Relaxed structures from a DFT study of Mo on Si's site in Si2ON2 (Cmc21)

They can include metastable forms and reference structures, such as a clean host or a free molecule. Learned potentials proposed many of the starting structures, and made any amorphous part.

A periodic cell (MoN32O16Si31, charge +2), relaxed in r2SCAN:
80
Lattice="8.8846 -5.5009 0 -8.8846 -5.5009 0 0 -5.5009 -9.712" pbc="T T T"
Si -1.567 -10.187 -9.706
O 4.478 -12.57 -9.499
O -4.475 -12.527 -9.484
O 0.001 -9.841 -9.451
O -0.157 -15.262 -9.448
N 1.934 -11.695 -8.96
N 6.927 -11.683 -8.954
N 2.51 -8.964 -8.966
N -2.494 -8.946 -8.952
N -2.62 -14.42 -8.946
N 2.597 -14.373 -8.901
N -6.926 -11.718 -8.94
N -1.944 -11.692 -8.949
Si -1.563 -11.841 -7.275
Si 1.564 -11.84 -7.279
Si -2.819 -9.088 -7.271
Si 2.865 -9.101 -7.28
Si 5.98 -9.067 -7.253
Si -1.592 -6.315 -7.278
Si -5.94 -9.072 -7.188
Si 1.568 -6.343 -7.214
O -0.004 -6.645 -7.089
O 0.007 -12.211 -7.049
O -4.393 -9.445 -7.012
O 4.42 -9.427 -6.991
N -2.516 -13.059 -6.521
N 2.533 -13.056 -6.527
N -6.937 -10.31 -6.54
N -1.889 -10.32 -6.524
N 1.908 -10.319 -6.542
N 6.939 -10.306 -6.535
N -2.492 -7.567 -6.528
N 2.518 -7.573 -6.539
Si 1.562 -10.168 -4.87
Si -5.987 -7.42 -4.856
Si -2.859 -7.418 -4.854
Si 2.896 -7.407 -4.868
Si -1.576 -4.669 -4.859
Si 1.558 -4.669 -4.851
Si -1.556 -10.167 -4.845
Si 6.026 -7.414 -4.846
O 0.012 -9.83 -4.558
O -4.43 -7.086 -4.59
O 4.453 -7.082 -4.578
O -0.002 -4.336 -4.617
N -1.922 -11.682 -4.096
N 1.926 -11.699 -4.136
N -6.383 -8.936 -4.118
N -2.502 -8.933 -4.106
N 2.527 -8.934 -4.14
N 6.392 -8.93 -4.101
N -1.933 -6.18 -4.104
N 1.937 -6.191 -4.116
Si 2.965 -9.034 -2.507
Si -7.338 -6.419 -2.502
Si 2.861 -3.62 -2.451
Si -2.898 -9.062 -2.445
Si 1.54 -6.35 -2.448
Si -1.578 -6.341 -2.431
Si 7.289 -6.314 -2.424
Si -2.819 -3.589 -2.43
O -4.461 -9.408 -2.173
O 4.481 -9.411 -2.163
O -0.011 -6.708 -2.179
O -0.006 -12.07 -2.118
N 2.02 -10.35 -1.782
N -2.004 -10.317 -1.672
N -6.421 -7.605 -1.688
N -2.526 -7.564 -1.671
N 2.474 -7.607 -1.669
N 6.417 -7.583 -1.67
N 1.935 -4.851 -1.683
N -1.917 -4.83 -1.669
Si -2.895 -7.394 -0.001
Si 2.918 -7.335 -0.028
Si 1.552 -4.687 -0.012
Si 7.117 -4.667 0
Mo -7.321 -4.624 -0.038
Si 2.902 -2.004 -0.04
Si -2.838 -1.948 -0.004

A periodic cell (MoN32O16Si31, atomic moments summing to 1.8 μB), relaxed in r2SCAN:
80
Lattice="8.8846 -5.5009 0 -8.8846 -5.5009 0 0 -5.5009 -9.712" pbc="T T T"
Si -1.566 -10.196 -9.702
Si 7.092 -10.12 -9.692
O -4.514 -12.482 -9.532
O 4.525 -12.464 -9.547
O -0.341 -14.958 -9.38
O 0.01 -9.884 -9.443
N -1.97 -11.706 -8.955
N 1.969 -11.705 -8.961
N 6.979 -11.67 -8.951
N 2.537 -8.976 -8.966
N -2.49 -8.936 -8.95
N 6.094 -8.942 -8.953
N -6.13 -8.863 -8.903
N 1.861 -6.296 -8.947
Si -1.556 -11.854 -7.29
Si 1.583 -11.867 -7.29
Si -2.812 -9.084 -7.264
Si 2.84 -9.1 -7.275
Si -1.565 -6.302 -7.271
Si 1.573 -6.344 -7.275
Si -5.909 -9.087 -7.236
Si 5.928 -9.07 -7.25
O 0.011 -12.231 -7.075
O -0.003 -6.605 -6.966
O -4.359 -9.439 -6.915
O 4.387 -9.427 -6.903
N -2.516 -13.063 -6.527
N 2.541 -13.078 -6.526
N -6.896 -10.327 -6.549
N -1.864 -10.324 -6.535
N 1.896 -10.339 -6.546
N 6.908 -10.299 -6.535
N -2.477 -7.56 -6.529
N 2.489 -7.586 -6.529
Si -1.539 -10.172 -4.851
Si 1.584 -10.192 -4.861
Si -5.998 -7.448 -4.859
Si -2.857 -7.421 -4.857
Si 2.89 -7.434 -4.871
Si -1.568 -4.671 -4.867
Si 1.583 -4.699 -4.876
Si 6.028 -7.414 -4.848
O 0.011 -4.368 -4.651
O 0.024 -9.841 -4.564
O -4.43 -7.116 -4.593
O 4.456 -7.088 -4.603
N 1.926 -11.729 -4.151
N -1.928 -11.676 -4.097
N -6.385 -8.962 -4.119
N 2.547 -8.953 -4.142
N -2.48 -8.933 -4.108
N 6.424 -8.921 -4.101
N -1.943 -6.176 -4.099
N 1.95 -6.207 -4.106
Si 2.936 -9.092 -2.476
Si -7.295 -6.372 -2.477
Si -2.897 -9.075 -2.447
Si 1.57 -6.371 -2.434
Si -1.572 -6.349 -2.426
Si 7.318 -6.312 -2.421
Si -2.809 -3.579 -2.43
Si 2.848 -3.619 -2.446
O 0.01 -12.083 -2.168
O -4.463 -9.417 -2.214
O 4.503 -9.373 -2.193
O -0.003 -6.71 -2.196
N 2.05 -10.379 -1.825
N -2.02 -10.329 -1.665
N -6.433 -7.629 -1.693
N -2.526 -7.574 -1.671
N 2.502 -7.613 -1.666
N 6.461 -7.589 -1.665
N 1.938 -4.862 -1.679
N -1.914 -4.834 -1.667
Mo 1.41 -10.017 -0.011
Si -2.961 -7.399 -0.006
Si 2.97 -7.375 -0.012
Si 1.583 -4.701 -0.001
Si -2.812 -1.919 -0.005
Si 2.828 -1.949 -0.024

A periodic cell (MoN32O16Si31, charge -2, atomic moments summing to 1.7 μB), relaxed in r2SCAN:
80
Lattice="8.8846 -5.5009 0 -8.8846 -5.5009 0 0 -5.5009 -9.712" pbc="T T T"
Si -1.326 -15.533 -9.702
Si -2.879 -12.973 -9.691
Si 2.887 -12.937 -9.703
Si -1.593 -10.183 -9.695
Si 1.574 -10.206 -9.709
Si -2.853 -7.375 -9.695
Si 2.844 -7.444 -9.706
O -4.456 -12.622 -9.479
O 4.454 -12.532 -9.543
O -0.007 -9.867 -9.478
N 1.936 -11.702 -8.956
N 2.534 -8.998 -8.966
N 1.886 -6.302 -8.959
N 2.584 -14.36 -8.881
N -1.982 -11.688 -8.943
N 6.925 -11.658 -8.935
N 6.299 -8.988 -8.939
N -2.512 -8.928 -8.947
Si -1.576 -11.857 -7.285
Si 1.577 -11.88 -7.288
Si -5.984 -9.105 -7.274
Si -2.856 -9.084 -7.269
Si 2.855 -9.11 -7.284
Si 5.985 -9.11 -7.285
Si 1.562 -6.355 -7.326
Si -1.569 -6.321 -7.3
O -0.003 -12.187 -7.035
O -4.412 -9.428 -6.956
O 4.419 -9.423 -6.963
O -0.009 -6.648 -6.963
N -2.502 -13.092 -6.52
N 2.499 -13.105 -6.505
N -6.91 -10.361 -6.525
N 1.934 -10.362 -6.535
N -1.921 -10.335 -6.526
N 6.924 -10.328 -6.505
N -2.483 -7.577 -6.515
N 2.472 -7.608 -6.527
Si 1.588 -10.228 -4.856
Si -6.009 -7.481 -4.855
Si 2.867 -7.468 -4.872
Si 6.019 -7.439 -4.85
Si 1.585 -4.726 -4.866
Si -1.562 -10.193 -4.848
Si -2.86 -7.443 -4.849
Si -1.573 -4.69 -4.846
O 0.016 -9.888 -4.604
O -4.438 -7.146 -4.598
O 4.441 -7.127 -4.618
O 0.01 -4.39 -4.613
N 1.929 -11.762 -4.145
N -1.96 -11.692 -4.093
N -6.372 -8.994 -4.099
N 2.523 -8.979 -4.125
N -2.471 -8.944 -4.093
N 6.407 -8.939 -4.082
N -1.97 -6.187 -4.083
N 1.951 -6.23 -4.099
Si -7.309 -6.417 -2.463
Si -2.837 -9.115 -2.408
Si 2.862 -9.133 -2.438
Si 1.572 -6.377 -2.427
Si -1.595 -6.347 -2.41
Si 7.326 -6.335 -2.41
Si -2.864 -3.577 -2.408
Si 2.892 -3.637 -2.425
O 0 -12.277 -2.265
O -4.418 -9.468 -2.206
O 4.449 -9.412 -2.192
O -0.014 -6.636 -2.231
N 1.945 -10.414 -1.829
N -1.891 -10.329 -1.674
N -6.377 -7.639 -1.685
N -2.533 -7.58 -1.672
N 2.49 -7.617 -1.679
N 6.401 -7.578 -1.659
N 1.956 -4.87 -1.671
N -1.957 -4.833 -1.656
Mo 1.107 -9.985 -0.072
O -0.254 -8.627 -0.138

A periodic cell (MoN32O16Si31, charge -4), relaxed in r2SCAN:
80
Lattice="8.8846 -5.5009 0 -8.8846 -5.5009 0 0 -5.5009 -9.712" pbc="T T T"
Si 2.915 -12.904 -9.673
Si -1.538 -10.202 -9.703
Si 1.623 -10.156 -9.663
Si -2.859 -7.431 -9.708
Si 2.845 -7.388 -9.685
Si 7.294 -10.179 -9.646
O -4.432 -12.551 -9.495
O 4.503 -12.517 -9.389
O 0.021 -9.855 -9.42
O -0.177 -15.144 -9.211
N 2.54 -14.374 -8.999
N -6.958 -11.714 -8.977
N -1.919 -11.733 -8.978
N -2.502 -8.97 -8.968
N 6.198 -8.998 -8.964
N 6.976 -11.733 -8.934
N 1.983 -11.645 -8.897
N 2.555 -8.948 -8.897
Si -6.081 -9.053 -7.377
Si 1.605 -6.292 -7.361
Si -1.565 -11.848 -7.299
Si -2.924 -9.094 -7.299
Si 5.976 -9.107 -7.271
Si -1.529 -6.353 -7.274
Si 1.611 -11.758 -7.201
Si 2.83 -9.087 -7.185
O 0.005 -12.072 -7.036
O -4.485 -9.34 -7.026
O 0.027 -6.633 -6.97
O 4.43 -9.372 -6.919
N -2.082 -10.383 -6.552
N -2.435 -13.116 -6.535
N 2.454 -13.079 -6.495
N 6.909 -10.356 -6.515
N -6.918 -10.309 -6.535
N -2.46 -7.608 -6.52
N 2.504 -7.535 -6.502
N 1.989 -10.319 -6.379
O -0.054 -9.723 -5
Si -1.581 -10.17 -4.913
Si -2.867 -7.447 -4.85
Si 6.076 -7.417 -4.862
Si -1.539 -4.697 -4.861
Si 1.632 -4.69 -4.873
Si -6.047 -7.415 -4.831
Si 2.929 -7.432 -4.842
O 4.518 -7.038 -4.661
O -4.434 -7.119 -4.634
O 0.036 -4.407 -4.631
Si 1.478 -10.113 -4.484
N -1.896 -11.666 -4.11
N -6.351 -8.959 -4.089
N -2.49 -8.954 -4.091
N 2.668 -8.903 -4.065
N 6.477 -8.923 -4.101
N -1.927 -6.206 -4.089
N 2.014 -6.17 -4.087
N 1.93 -11.74 -4.035
N 0.814 -9.877 -2.648
Si -2.826 -9.152 -2.413
Si -1.502 -6.376 -2.419
Si 7.408 -6.395 -2.43
Si 1.675 -6.325 -2.406
Si -2.776 -3.585 -2.423
Si 2.895 -3.603 -2.408
O -0.028 -1.597 -2.376
Si 2.946 -9.112 -2.299
Si -7.359 -6.37 -2.297
O -4.404 -9.475 -2.2
O 4.578 -9.411 -2.201
O 0.076 -6.676 -2.206
N -2.445 -7.622 -1.667
N 6.406 -7.58 -1.658
N 2.741 -7.402 -1.679
N -1.853 -4.85 -1.675
N -1.943 -10.407 -1.633
N -6.333 -7.657 -1.64
N 1.93 -4.8 -1.643
Mo 1.325 -10.057 -0.913
Si -2.897 -7.462 -0.003

A periodic cell (MoN32O16Si31, charge -4, atomic moments summing to 1.6 μB), relaxed in r2SCAN:
80
Lattice="8.8846 -5.5009 0 -8.8846 -5.5009 0 0 -5.5009 -9.712" pbc="T T T"
Si 2.862 -12.956 -9.707
Si 7.569 -10.219 -9.672
Si 2.856 -7.43 -9.686
O -4.415 -12.671 -9.478
O 4.422 -12.519 -9.504
O -0.018 -9.837 -9.487
N -2.421 -14.451 -8.965
N 2.565 -14.405 -8.958
N -1.949 -11.679 -8.982
N 1.905 -11.689 -8.977
N 6.897 -11.72 -8.989
N 2.528 -8.988 -8.964
N -2.542 -8.931 -8.994
N 1.962 -6.316 -8.851
O -0.248 -4.865 -8.11
Si -1.303 -6.114 -7.399
Si -1.58 -11.8 -7.306
Si 1.583 -11.828 -7.287
Si -5.999 -9.067 -7.337
Si 2.873 -9.063 -7.283
Si 6.041 -9.088 -7.313
Si -2.843 -8.978 -7.292
Si 1.543 -6.3 -7.256
O -0.008 -12.114 -7.05
O 4.454 -9.366 -7.083
O -4.407 -9.328 -6.997
O 0.063 -6.834 -6.741
N -2.498 -13.049 -6.558
N -1.928 -10.277 -6.574
N -2.413 -7.49 -6.583
N 2.476 -13.069 -6.52
N -6.848 -10.318 -6.487
N 1.969 -10.321 -6.524
N 2.555 -7.547 -6.55
N 6.812 -10.33 -6.446
Si -1.551 -10.132 -4.894
Si -2.836 -7.385 -4.941
Si 2.892 -7.375 -4.912
Si 6.019 -7.389 -4.891
Si -1.594 -4.659 -4.854
Si 1.589 -4.641 -4.868
Si 1.622 -10.188 -4.813
Si -6.029 -7.387 -4.848
O 0.028 -9.832 -4.656
O -4.423 -7.106 -4.669
O 4.458 -7.031 -4.63
O -0.004 -4.348 -4.638
N -1.996 -11.627 -4.168
N 2.585 -8.879 -4.202
N 1.958 -11.687 -4.079
N -6.398 -8.904 -4.094
N -2.465 -8.887 -4.136
N 6.393 -8.89 -4.103
N -1.957 -6.159 -4.083
N 1.96 -6.152 -4.109
O -0.089 -12.377 -2.542
Si -2.85 -9.099 -2.458
Si 2.882 -8.977 -2.513
Si 7.277 -6.325 -2.482
Si -1.571 -6.328 -2.431
Si 1.603 -6.281 -2.44
Si -2.882 -3.559 -2.439
Si 2.861 -3.508 -2.428
O -4.447 -9.364 -2.24
O 4.434 -9.408 -2.218
O 0.019 -6.607 -2.196
Si -7.457 -6.242 -2.241
N 1.777 -10.082 -2.051
N -2.004 -10.358 -1.726
N -2.47 -7.581 -1.686
N 6.337 -7.56 -1.701
N -6.367 -7.529 -1.658
N 2.579 -7.469 -1.715
N -1.956 -4.81 -1.686
N 1.926 -4.765 -1.685
Mo 1.05 -10.327 -0.213
Si -2.839 -7.479 -0.005
Si -1.601 -4.656 -0.009
Si 1.568 -4.672 -0.002
Si -2.905 -1.888 -0.018

A periodic cell (MoN32O16Si31, charge -3, atomic moments summing to 0.8 μB), relaxed in r2SCAN:
80
Lattice="8.8846 -5.5009 0 -8.8846 -5.5009 0 0 -5.5009 -9.712" pbc="T T T"
Si 2.986 -12.896 -9.706
Si -1.628 -10.235 -9.71
Si 1.561 -10.181 -9.694
Si 2.811 -7.37 -9.7
O 4.528 -12.344 -9.634
Mo 0.966 -15.204 -9.49
O -4.453 -12.665 -9.505
O -0.044 -9.909 -9.471
O 0.185 -13.711 -9.086
N -6.998 -11.706 -8.958
N -1.989 -11.741 -8.958
N 6.337 -9.051 -9.004
N -2.582 -8.994 -8.968
N 2.469 -8.93 -8.963
N -1.882 -6.304 -8.963
N 2.015 -11.656 -8.94
N -5.922 -8.862 -8.945
Si -1.547 -11.887 -7.307
Si 1.603 -11.838 -7.287
Si 6.019 -9.15 -7.342
Si -5.928 -9.072 -7.309
Si -2.874 -9.121 -7.269
Si 2.858 -9.061 -7.294
Si -1.519 -6.374 -7.311
Si 1.572 -6.289 -7.333
O 0.024 -12.069 -6.97
O 4.434 -9.4 -7.049
O 0.027 -6.679 -6.912
O -4.396 -9.422 -6.81
N -2.453 -13.149 -6.557
N -1.942 -10.377 -6.551
N 2.497 -13.079 -6.512
N 6.898 -10.393 -6.535
N -6.875 -10.315 -6.52
N 1.971 -10.319 -6.52
N -2.452 -7.619 -6.532
N 2.5 -7.558 -6.53
Si -1.572 -10.234 -4.878
Si -2.867 -7.491 -4.871
Si 6.028 -7.496 -4.895
Si -6.033 -7.431 -4.851
Si 2.87 -7.434 -4.868
Si -1.58 -4.745 -4.88
Si 1.592 -4.684 -4.877
Si 1.587 -10.179 -4.846
O -0.006 -9.879 -4.639
O -4.438 -7.147 -4.621
O 4.463 -7.145 -4.648
O -0.005 -4.413 -4.647
N -1.94 -11.756 -4.148
N 1.951 -11.69 -4.105
N -2.507 -9.002 -4.111
N 6.382 -9.005 -4.12
N -6.434 -8.925 -4.086
N 2.484 -8.918 -4.1
N -1.951 -6.247 -4.103
N 1.984 -6.174 -4.093
Si 7.29 -6.398 -2.459
Si -2.89 -9.171 -2.428
Si 2.803 -9.105 -2.387
Si -1.574 -6.403 -2.429
Si -7.346 -6.275 -2.405
Si 1.601 -6.334 -2.421
Si -2.902 -3.652 -2.445
Si 2.822 -3.548 -2.414
O -0.024 -12.247 -2.275
O -4.489 -9.389 -2.219
O 4.408 -9.447 -2.23
O 0.014 -6.658 -2.232
N -2.066 -10.455 -1.702
N 1.806 -10.274 -1.747
N -2.479 -7.654 -1.684
N 6.416 -7.675 -1.697
N -6.417 -7.547 -1.673
N 2.55 -7.537 -1.679
N -1.987 -4.9 -1.677
N 1.909 -4.806 -1.666
Si -2.879 -7.53 -0.004
Si 7.508 -4.756 -0.02
Si -2.86 -1.941 -0.028

A periodic cell (MoN32O16Si31, charge -1, atomic moments summing to 0.9 μB), relaxed in r2SCAN:
80
Lattice="8.8846 -5.5009 0 -8.8846 -5.5009 0 0 -5.5009 -9.712" pbc="T T T"
Si -1.435 -15.584 -9.705
Si -2.897 -12.963 -9.693
Si 2.91 -12.926 -9.694
Si -1.581 -10.201 -9.696
Si 1.58 -10.194 -9.705
Si -2.829 -7.409 -9.696
Si 2.823 -7.404 -9.703
O -4.469 -12.617 -9.465
O 4.477 -12.579 -9.492
O -0.001 -9.89 -9.472
N -7.011 -11.716 -8.975
N 2.503 -8.957 -8.962
N 2.559 -14.386 -8.865
N -1.968 -11.707 -8.943
N 1.963 -11.696 -8.95
N 6.96 -11.669 -8.944
N 6.326 -8.974 -8.925
N -2.486 -8.942 -8.941
Si -1.566 -11.866 -7.28
Si 1.587 -11.865 -7.28
Si -2.841 -9.098 -7.265
Si 2.849 -9.088 -7.287
Si 5.983 -9.11 -7.268
Si -1.564 -6.329 -7.283
Si 1.562 -6.329 -7.329
Si -5.975 -9.111 -7.234
O 0.01 -12.207 -7.052
O -4.403 -9.441 -6.973
O 4.413 -9.42 -6.985
O -0.002 -6.641 -6.974
N -2.497 -13.097 -6.516
N 2.523 -13.091 -6.508
N -6.921 -10.346 -6.508
N -1.909 -10.346 -6.522
N 1.926 -10.343 -6.536
N 6.92 -10.336 -6.504
N -2.481 -7.586 -6.516
N 2.482 -7.579 -6.539
Si 1.584 -10.21 -4.858
Si 2.871 -7.442 -4.88
Si -1.558 -10.203 -4.842
Si -6.002 -7.466 -4.848
Si -2.857 -7.452 -4.844
Si 6.017 -7.446 -4.848
Si -1.576 -4.699 -4.841
Si 1.575 -4.713 -4.847
O 0.014 -9.882 -4.586
O -4.432 -7.142 -4.589
O 4.444 -7.114 -4.617
O 0.001 -4.383 -4.602
N -1.948 -11.709 -4.095
N 1.932 -11.744 -4.142
N -6.381 -8.975 -4.092
N -2.478 -8.959 -4.09
N 2.525 -8.958 -4.137
N 6.393 -8.952 -4.083
N -1.956 -6.203 -4.082
N 1.952 -6.219 -4.088
Si 2.881 -9.114 -2.464
Si -7.315 -6.409 -2.468
Si -2.854 -9.125 -2.41
Si -1.589 -6.364 -2.408
Si 1.572 -6.367 -2.418
Si 7.309 -6.359 -2.417
Si -2.862 -3.603 -2.41
Si 2.884 -3.621 -2.419
O -0.004 -12.235 -2.225
O -4.432 -9.459 -2.195
O 4.448 -9.425 -2.185
O -0.007 -6.646 -2.206
N 1.943 -10.387 -1.839
N -1.955 -10.379 -1.66
N -6.384 -7.617 -1.68
N -2.535 -7.595 -1.667
N 2.49 -7.621 -1.657
N 6.404 -7.606 -1.657
N -1.958 -4.853 -1.654
N 1.958 -4.863 -1.664
O -0.302 -8.792 -0.4
Mo 1.168 -9.866 -0.129

A periodic cell (MoN32O16Si31, charge +1, atomic moments summing to 0.9 μB), relaxed in r2SCAN:
80
Lattice="8.8846 -5.5009 0 -8.8846 -5.5009 0 0 -5.5009 -9.712" pbc="T T T"
Si -1.566 -10.191 -9.708
Mo -7.386 -10.076 -9.698
O -0.243 -15.038 -9.529
O -4.473 -12.511 -9.511
O 4.517 -12.484 -9.524
O 0.007 -9.863 -9.448
N -1.945 -11.701 -8.956
N 1.961 -11.699 -8.956
N 6.983 -11.678 -8.963
N 2.53 -8.968 -8.963
N -2.494 -8.941 -8.953
N 6.195 -8.937 -8.954
N 2.711 -14.359 -8.893
N 1.937 -6.261 -8.936
Si -1.556 -11.85 -7.285
Si 1.576 -11.852 -7.282
Si -2.818 -9.086 -7.268
Si 2.854 -9.101 -7.273
Si 5.958 -9.073 -7.257
Si -1.575 -6.311 -7.279
Si -5.923 -9.07 -7.2
Si 1.568 -6.351 -7.242
O 0.012 -12.225 -7.061
O -0.003 -6.63 -7.014
O -4.377 -9.442 -6.945
O 4.407 -9.427 -6.946
N -2.515 -13.065 -6.528
N 2.536 -13.062 -6.515
N -6.925 -10.316 -6.548
N -1.874 -10.323 -6.535
N 1.902 -10.328 -6.538
N 6.927 -10.305 -6.539
N -2.489 -7.561 -6.533
N 2.502 -7.581 -6.528
Si -1.552 -10.175 -4.852
Si 1.569 -10.179 -4.86
Si -2.862 -7.421 -4.859
Si 2.889 -7.421 -4.862
Si 6.021 -7.422 -4.852
Si -1.577 -4.674 -4.864
Si 1.566 -4.68 -4.861
Si -5.997 -7.429 -4.847
O 0.013 -9.841 -4.559
O -4.433 -7.102 -4.585
O 4.451 -7.087 -4.594
O -0.001 -4.352 -4.635
N -1.93 -11.687 -4.105
N 1.927 -11.709 -4.129
N -6.392 -8.945 -4.112
N -2.496 -8.937 -4.115
N 2.527 -8.941 -4.13
N 6.393 -8.935 -4.103
N -1.939 -6.183 -4.104
N 1.943 -6.194 -4.108
Si -2.901 -9.073 -2.454
Si 2.926 -9.065 -2.477
Si -7.333 -6.393 -2.478
Si 1.561 -6.356 -2.435
Si -1.571 -6.348 -2.431
Si 7.292 -6.327 -2.431
Si -2.835 -3.594 -2.43
Si 2.849 -3.611 -2.443
O -4.467 -9.402 -2.197
O 4.47 -9.414 -2.174
O -0.002 -6.7 -2.19
O -0.013 -12.103 -2.15
N 1.972 -10.35 -1.789
N -2.033 -10.339 -1.681
N -6.422 -7.606 -1.684
N -2.513 -7.579 -1.675
N 2.497 -7.602 -1.661
N 6.425 -7.595 -1.674
N 1.937 -4.851 -1.675
N -1.925 -4.838 -1.671
Si -2.908 -7.403 -0.008
Si 2.964 -7.351 -0.015
Si 1.572 -4.693 -0.001
Si 7.119 -4.645 -0.01
Si 2.886 -1.976 -0.027
Si -2.817 -1.929 -0.008

A periodic cell (MoN32O16Si31, charge -1, atomic moments summing to 0.9 μB), relaxed in r2SCAN:
80
Lattice="8.8846 -5.5009 0 -8.8846 -5.5009 0 0 -5.5009 -9.712" pbc="T T T"
Si -1.561 -10.193 -9.708
Si 1.6 -10.228 -9.709
Si 7.1 -10.095 -9.709
O -4.506 -12.484 -9.55
O 4.553 -12.396 -9.556
Mo 1.351 -15.514 -9.513
O -0.402 -14.821 -9.441
O 0.02 -9.899 -9.447
N -1.97 -11.705 -8.96
N 1.974 -11.733 -8.96
N 7.018 -11.657 -8.966
N 2.582 -9.026 -8.969
N 6.051 -8.953 -8.964
N -2.478 -8.924 -8.951
N 1.854 -6.403 -8.967
N -6.005 -8.856 -8.904
Si -1.552 -11.856 -7.296
Si 1.592 -11.878 -7.289
Si -2.804 -9.076 -7.263
Si 2.836 -9.104 -7.267
Si 5.918 -9.073 -7.26
Si -1.546 -6.292 -7.281
Si 1.565 -6.349 -7.323
Si -5.881 -9.08 -7.243
O 0.013 -12.231 -7.076
O -4.336 -9.436 -6.867
O 4.386 -9.421 -6.872
O -0.003 -6.618 -6.927
N -6.879 -10.333 -6.568
N -2.514 -13.065 -6.536
N 2.534 -13.084 -6.508
N 1.905 -10.355 -6.534
N -1.852 -10.322 -6.545
N 6.909 -10.293 -6.543
N 2.469 -7.6 -6.518
N -2.476 -7.545 -6.538
Si -1.538 -10.179 -4.859
Si 2.873 -7.459 -4.862
Si -2.86 -7.42 -4.865
Si 6.017 -7.42 -4.856
Si -1.567 -4.67 -4.874
Si 1.59 -4.713 -4.896
Si 1.591 -10.207 -4.842
Si -6.01 -7.452 -4.841
O 0.015 -4.373 -4.673
O 0.023 -9.858 -4.572
O -4.432 -7.127 -4.591
O 4.446 -7.103 -4.618
N -1.943 -11.68 -4.108
N 1.935 -11.73 -4.117
N -6.387 -8.978 -4.125
N 2.533 -8.967 -4.109
N -2.471 -8.932 -4.121
N 6.42 -8.926 -4.103
N -1.947 -6.175 -4.102
N 1.948 -6.213 -4.111
Si -2.894 -9.084 -2.461
Si 2.844 -3.629 -2.454
Si 2.887 -9.127 -2.414
Si -1.566 -6.353 -2.429
Si 1.587 -6.381 -2.435
Si -7.295 -6.349 -2.421
Si 7.322 -6.326 -2.431
Si -2.836 -3.587 -2.429
O 0 -12.149 -2.205
O -4.459 -9.427 -2.238
O 4.484 -9.397 -2.192
O 0.004 -6.703 -2.207
N 1.994 -10.377 -1.74
N -2.026 -10.343 -1.681
N -6.419 -7.649 -1.702
N -2.519 -7.583 -1.679
N 2.542 -7.589 -1.675
N 6.45 -7.595 -1.674
N 1.942 -4.872 -1.678
N -1.917 -4.838 -1.672
Si -2.959 -7.404 -0.014
Si 3.007 -7.392 -0.017
Si 2.843 -1.988 -0.036
Si -2.801 -1.899 -0.011

A periodic cell (MoN32O16Si31, charge -1, atomic moments summing to 2.6 μB), relaxed in r2SCAN:
80
Lattice="8.8846 -5.5009 0 -8.8846 -5.5009 0 0 -5.5009 -9.712" pbc="T T T"
Si -3.002 -12.85 -9.7
Si -1.53 -10.163 -9.688
Si -2.827 -7.387 -9.699
O -4.552 -12.418 -9.552
Si 7.121 -10.018 -9.593
O 4.478 -12.571 -9.547
O 0.056 -9.892 -9.447
O -0.413 -14.83 -9.05
N 2.608 -14.452 -8.952
N 1.956 -11.763 -8.985
N 2.612 -9.042 -8.991
N 1.773 -6.419 -8.979
N -1.988 -11.663 -8.944
N 6.917 -11.611 -8.926
N -2.428 -8.892 -8.936
N 5.987 -8.896 -8.945
Si 1.58 -11.912 -7.313
Si -1.566 -11.821 -7.281
Si -5.971 -9.145 -7.323
Si -2.833 -9.058 -7.267
Si 2.846 -9.132 -7.287
Si 1.538 -6.384 -7.319
Si -1.593 -6.268 -7.257
Si 5.911 -9.029 -7.234
O -0.005 -12.193 -7.062
O -4.388 -9.429 -7.011
O -0.041 -6.601 -6.948
O 4.388 -9.409 -6.846
N 2.51 -13.144 -6.552
N -6.875 -10.4 -6.557
N 1.923 -10.389 -6.566
N -2.519 -13.024 -6.508
N -1.885 -10.293 -6.515
N 6.887 -10.266 -6.514
N 2.449 -7.629 -6.545
N -2.505 -7.535 -6.516
Si 1.614 -10.242 -4.877
Si -6.014 -7.513 -4.895
Si 2.893 -7.484 -4.896
Si 1.606 -4.76 -4.899
Si -1.555 -4.64 -4.861
Si -1.519 -10.134 -4.84
Si -2.869 -7.396 -4.843
Si 6.045 -7.368 -4.824
O 0.037 -4.4 -4.658
O 0.057 -9.84 -4.59
O -4.453 -7.143 -4.599
O 4.456 -7.092 -4.616
N 1.888 -11.809 -4.196
N 2.602 -9.013 -4.167
N -1.926 -11.621 -4.053
N -6.349 -9.032 -4.138
N -2.434 -8.886 -4.079
N 6.5 -8.858 -4.08
N 1.941 -6.269 -4.123
N -1.979 -6.132 -4.083
Si 2.988 -9.149 -2.488
Si -7.219 -6.394 -2.496
Si 1.576 -6.425 -2.45
Si 2.881 -3.677 -2.462
Si -2.859 -9.043 -2.416
Si -1.576 -6.314 -2.415
Si 7.37 -6.24 -2.374
Si -2.744 -3.514 -2.413
O -4.417 -9.454 -2.225
O 4.576 -9.291 -2.208
O -0.013 -6.711 -2.213
O 0.066 -12.013 -2.131
N 2.243 -10.483 -1.861
N -6.426 -7.704 -1.713
N 2.489 -7.67 -1.702
N -2.547 -7.523 -1.652
N 1.972 -4.921 -1.694
N -1.866 -4.787 -1.657
N -1.927 -10.244 -1.601
N 6.508 -7.523 -1.637
Mo 1.214 -10.159 -0.115
Si 2.91 -7.497 -0.024
Si 1.627 -4.75 -0.013
Si 2.815 -1.982 -0.036
